Relaxed structures: KAuS

In KAuS, a fraction x of the S atoms was replaced by Se. Every composition used one cell of 12 atoms with 4 of these sites, and the atoms and the lattice relaxed.

K4Au4SeS3 (Pm), relaxed in PBEsol (doubtful: two programs disagree under PBEsol):
{"group": "Pm", "cell": {"a": 5.959, "b": 5.99, "c": 10.473, "beta": 90.58}, "sites": [["Au", "2c", 0.4989, 0.2518, 0.4976], ["Au", "2c", 0.9936, 0.2499, 0.0014], ["K", "1a", 0.0536, 0, 0.3374], ["K", "1a", 0.4415, 0, 0.8487], ["K", "1b", 0.5478, 0.5, 0.1562], ["K", "1b", 0.9688, 0.5, 0.6532], ["S", "1a", 0.7476, 0, 0.094], ["S", "1b", 0.2404, 0.5, 0.9099], ["S", "1b", 0.2522, 0.5, 0.4009], ["Se", "1a", 0.7632, 0, 0.6018]]}

K4Au4SeS3 (Pm), relaxed in r2SCAN+SOC:
{"group": "Pm", "cell": {"a": 5.93, "b": 6.098, "c": 10.47, "beta": 90.58}, "sites": [["Au", "2c", 0.4993, 0.2532, 0.498], ["Au", "2c", 0.9933, 0.2499, 0.0016], ["K", "1a", 0.063, 0, 0.3334], ["K", "1a", 0.4338, 0, 0.8446], ["K", "1b", 0.5553, 0.5, 0.1598], ["K", "1b", 0.9604, 0.5, 0.6567], ["S", "1a", 0.7454, 0, 0.0914], ["S", "1b", 0.2417, 0.5, 0.9128], ["S", "1b", 0.2497, 0.5, 0.4038], ["Se", "1a", 0.7655, 0, 0.5982]]}

K2Au2SeS (Pmc21), relaxed in PBEsol (doubtful: two programs disagree under PBEsol):
{"group": "Pmc2_1", "cell": {"a": 6.038, "b": 5.995, "c": 10.505}, "sites": [["Au", "4c", 0.2479, 0.2446, 0.5007], ["K", "2a", 0, 0.2146, 0.8459], ["K", "2b", 0.5, 0.3182, 0.1593], ["S", "2a", 0, 0.49, 0.5936], ["Se", "2b", 0.5, 0.0177, 0.8998]]}

K2Au2SeS (Pmc21), relaxed in r2SCAN+SOC:
{"group": "Pmc2_1", "cell": {"a": 6.167, "b": 5.956, "c": 10.464}, "sites": [["Au", "4c", 0.2463, 0.2438, 0.4999], ["K", "2a", 0, 0.2042, 0.8413], ["K", "2b", 0.5, 0.3298, 0.1651], ["S", "2a", 0, 0.4928, 0.5898], ["Se", "2b", 0.5, 0.021, 0.904]]}

K4Au4Se3S (Pm), relaxed in PBEsol (doubtful: two programs disagree under PBEsol):
{"group": "Pm", "cell": {"a": 6.024, "b": 6.085, "c": 10.562, "beta": 90.5}, "sites": [["Au", "2c", 0.4934, 0.2502, 0.4981], ["Au", "2c", 0.9989, 0.2474, 0.0022], ["K", "1a", 0.0464, 0, 0.3375], ["K", "1a", 0.4512, 0, 0.8496], ["K", "1b", 0.5713, 0.5, 0.1613], ["K", "1b", 0.9439, 0.5, 0.6574], ["S", "1a", 0.7547, 0, 0.0924], ["Se", "1a", 0.7559, 0, 0.5984], ["Se", "1b", 0.2315, 0.5, 0.3966], ["Se", "1b", 0.2604, 0.5, 0.906]]}

K4Au4Se3S (Pm), relaxed in r2SCAN+SOC:
{"group": "Pm", "cell": {"a": 6.01, "b": 6.236, "c": 10.383, "beta": 90.4}, "sites": [["Au", "2c", 0.4936, 0.2501, 0.4984], ["Au", "2c", 0.9984, 0.2456, 0.001], ["K", "1a", 0.0687, 0, 0.3266], ["K", "1a", 0.4342, 0, 0.839], ["K", "1b", 0.5886, 0.5, 0.1722], ["K", "1b", 0.9228, 0.5, 0.669], ["S", "1a", 0.748, 0, 0.0852], ["Se", "1a", 0.7635, 0, 0.5896], ["Se", "1b", 0.2246, 0.5, 0.4055], ["Se", "1b", 0.2656, 0.5, 0.9138]]}

KAuSe (Pnma), relaxed in PBEsol:
{"group": "Pnma", "cell": {"a": 10.353, "b": 6.153, "c": 6.097}, "sites": [["Au", "4a", 0, 0, 0], ["K", "4c", 0.1708, 0.25, 0.4257], ["Se", "4c", 0.0889, 0.75, 0.2693]]}

KAuSe (Pnma), relaxed in r2SCAN+SOC:
{"group": "Pnma", "cell": {"a": 10.309, "b": 6.311, "c": 6.015}, "sites": [["Au", "4a", 0, 0, 0], ["K", "4c", 0.1779, 0.25, 0.4104], ["Se", "4c", 0.0841, 0.75, 0.2732]]}
